Trigonal LaTaN2O from first principles

LaTaN2O was modelled from LaTaN2O (C2/m) by relaxing it anew from a structure of space group P3221.

Structure relaxed by HSE06 in the program VASP. Relaxed separately: r2SCAN (VASP) and the machine-learned potential MACE-MPA-0.

Computing times, on virtual CPUs of a shared AMD EPYC server
Method | k-points | One run
HSE06 (VASP) | 2×2×2 | 6.1 min on 6 CPUs
r2SCAN (VASP) | 5×5×4 | 5.2 min on 4 CPUs
mBJ (VASP) | 5×5×4 | 7.3 min on 1 CPU
HLE17 (VASP) | 5×5×4 | 11 min on 1 CPU
HSEsol (VASP) | 3×3×3 | 10 min on 16 CPUs
MACE-MPA-0 | n/a | under 1 s on 1 CPU
One run is the wall time to compute the 15-atom cell from scratch, at fixed geometry with those k-points, plus any analysis of its bands, orbitals and charges, which differs between methods. Semilocal runs correct the energies, forces and stresses of HSE06 (VASP) and HSEsol (VASP) for a coarse k-mesh, and a single run's time leaves them out.

A machine-learned potential finds that this structure, once disturbed, distorts and gains at least 10 meV per atom. Optical values are for the mean permittivity over polarisations, from direct transitions, broadened by 0.1 eV or more, and lack excitons, local fields and phonons. They have a k-mesh of their own (8×8×6), which can leave them a few per cent off. For HSE06 they come from its own bands, often on a coarser mesh. The onset of absorption is not the band gap. In tests on known crystals, it was typically 23% too low in PBEsol and 8% too low in r2SCAN, but 9% too high with the hybrid HSE06. In tests on transparent crystals, the index at 589 nm was typically 11% too high in PBEsol and 6% too high in r2SCAN, and 3 or 4% off with the hybrid HSE06. The HSE06 k-mesh is coarse, which can put its gap about 0.1 eV off.

data_LaTaN2O
_symmetry_space_group_name_H-M 'P3221'
_symmetry_Int_Tables_number 154
_cell_length_a 5.726
_cell_length_b 5.726
_cell_length_c 6.957
_cell_angle_alpha 90
_cell_angle_beta 90
_cell_angle_gamma 120
loop_
_atom_site_label
_atom_site_fract_x
_atom_site_fract_y
_atom_site_fract_z
N1 0.1268 0.627 0.0307
O1 0.1159 0.1159 0
La1 0 0.3191 0.3333
Ta1 0.3465 0 0.1667

At 0 K, PBEsol in the program VASP finds it unstable, with imaginary vibration at the zone centre (down to 109i cm⁻¹).

Property | Method and value
Band gap (eV) | HSE06 gives 2.24, r2SCAN gives 1.65
Formation energy (eV/atom) | HSE06 gives −2.124, r2SCAN gives −2.278, MACE-MPA-0 gives −2.063
Volume per atom (Å³) | HSE06 gives 13.17, r2SCAN gives 13.31, MACE-MPA-0 gives 13.43
Onset of strong absorption (10 per μm), in eV | HSE06 gives 2.80, r2SCAN gives 2.22
Reflectance at 589 nm (%) | HSE06 gives 24.1, r2SCAN gives 30.7
Refractive index at 589 nm | HSE06 gives 2.93, r2SCAN gives 3.44

In HSE06 the gap is indirect; the valence edge is mainly N p; the conduction edge is mainly Ta d.

A sample of this composition has been made, with a cell that fits Imma (Porter et al., 2014).